Relaxed structures: Hg2Zn3Se5

In Hg2Zn3Se5, every Zn atom was replaced by Be, Mg or Cd. Each began in the structure of Hg2Zn3Se5, and the atoms and the lattice relaxed within its symmetry.

Hg2Zn3Se5 (R3m), relaxed in PBEsol (VASP):
{"group": "R3m", "cell": {"a": 4.114, "c": 51.02}, "sites": [["Hg", "3a", 0, 0, 0.4019], ["Hg", "3a", 0, 0, 0.9955], ["Se", "3a", 0, 0, 0.1523], ["Se", "3a", 0, 0, 0.3507], ["Se", "3a", 0, 0, 0.5482], ["Se", "3a", 0, 0, 0.7567], ["Se", "3a", 0, 0, 0.944], ["Zn", "3a", 0, 0, 0.2001], ["Zn", "3a", 0, 0, 0.5961], ["Zn", "3a", 0, 0, 0.8044]]}

Hg2Be3Se5 (R3m), unstable to distortion according to a learned potential, relaxed in PBEsol (VASP):
{"group": "R3m", "cell": {"a": 3.862, "c": 49.44}, "sites": [["Be", "3a", 0, 0, 0.1919], ["Be", "3a", 0, 0, 0.4082], ["Be", "3a", 0, 0, 0.8002], ["Hg", "3a", 0, 0, 0.0093], ["Hg", "3a", 0, 0, 0.5967], ["Se", "3a", 0, 0, 0.0616], ["Se", "3a", 0, 0, 0.2361], ["Se", "3a", 0, 0, 0.4529], ["Se", "3a", 0, 0, 0.6484], ["Se", "3a", 0, 0, 0.8448]]}

Hg2Mg3Se5 (R3m), relaxed in PBEsol (VASP):
{"group": "R3m", "cell": {"a": 4.27, "c": 51.896}, "sites": [["Hg", "3a", 0, 0, 0.401], ["Hg", "3a", 0, 0, 0.9982], ["Mg", "3a", 0, 0, 0.2004], ["Mg", "3a", 0, 0, 0.5989], ["Mg", "3a", 0, 0, 0.8021], ["Se", "3a", 0, 0, 0.1507], ["Se", "3a", 0, 0, 0.35], ["Se", "3a", 0, 0, 0.5492], ["Se", "3a", 0, 0, 0.7525], ["Se", "3a", 0, 0, 0.947]]}

Hg2Cd3Se5 (R3m), relaxed in r2SCAN (VASP):
{"group": "R3m", "cell": {"a": 4.358, "c": 53.291}, "sites": [["Cd", "3a", 0, 0, 0.1995], ["Cd", "3a", 0, 0, 0.4002], ["Cd", "3a", 0, 0, 0.7999], ["Hg", "3a", 0, 0, 0.0004], ["Hg", "3a", 0, 0, 0.5998], ["Se", "3a", 0, 0, 0.0507], ["Se", "3a", 0, 0, 0.2494], ["Se", "3a", 0, 0, 0.4502], ["Se", "3a", 0, 0, 0.65], ["Se", "3a", 0, 0, 0.8499]]}

Hg2Cd3Se5 (R3m), relaxed in PBEsol (VASP):
{"group": "R3m", "cell": {"a": 4.325, "c": 52.866}, "sites": [["Cd", "3a", 0, 0, 0.1995], ["Cd", "3a", 0, 0, 0.4003], ["Cd", "3a", 0, 0, 0.7999], ["Hg", "3a", 0, 0, 0.0003], ["Hg", "3a", 0, 0, 0.5997], ["Se", "3a", 0, 0, 0.0507], ["Se", "3a", 0, 0, 0.2495], ["Se", "3a", 0, 0, 0.4503], ["Se", "3a", 0, 0, 0.6499], ["Se", "3a", 0, 0, 0.8499]]}

Hg2Cd3Se5 (R3m), held on the lattice of Hg2Zn3Se5, relaxed in r2SCAN (VASP):
{"group": "R3m", "cell": {"a": 4.135, "c": 51.393}, "sites": [["Cd", "3a", 0, 0, 0.1996], ["Cd", "3a", 0, 0, 0.4006], ["Cd", "3a", 0, 0, 0.8002], ["Hg", "3a", 0, 0, 0.0009], ["Hg", "3a", 0, 0, 0.6001], ["Se", "3a", 0, 0, 0.0506], ["Se", "3a", 0, 0, 0.2489], ["Se", "3a", 0, 0, 0.45], ["Se", "3a", 0, 0, 0.6497], ["Se", "3a", 0, 0, 0.8495]]}

Hg2Cd3Se5 (R3m), held on the lattice of Hg2Zn3Se5, relaxed in PBEsol (VASP):
{"group": "R3m", "cell": {"a": 4.114, "c": 51.02}, "sites": [["Cd", "3a", 0, 0, 0.1999], ["Cd", "3a", 0, 0, 0.5994], ["Cd", "3a", 0, 0, 0.8005], ["Hg", "3a", 0, 0, 0.4], ["Hg", "3a", 0, 0, 0.9991], ["Se", "3a", 0, 0, 0.1505], ["Se", "3a", 0, 0, 0.3503], ["Se", "3a", 0, 0, 0.5499], ["Se", "3a", 0, 0, 0.7511], ["Se", "3a", 0, 0, 0.9494]]}
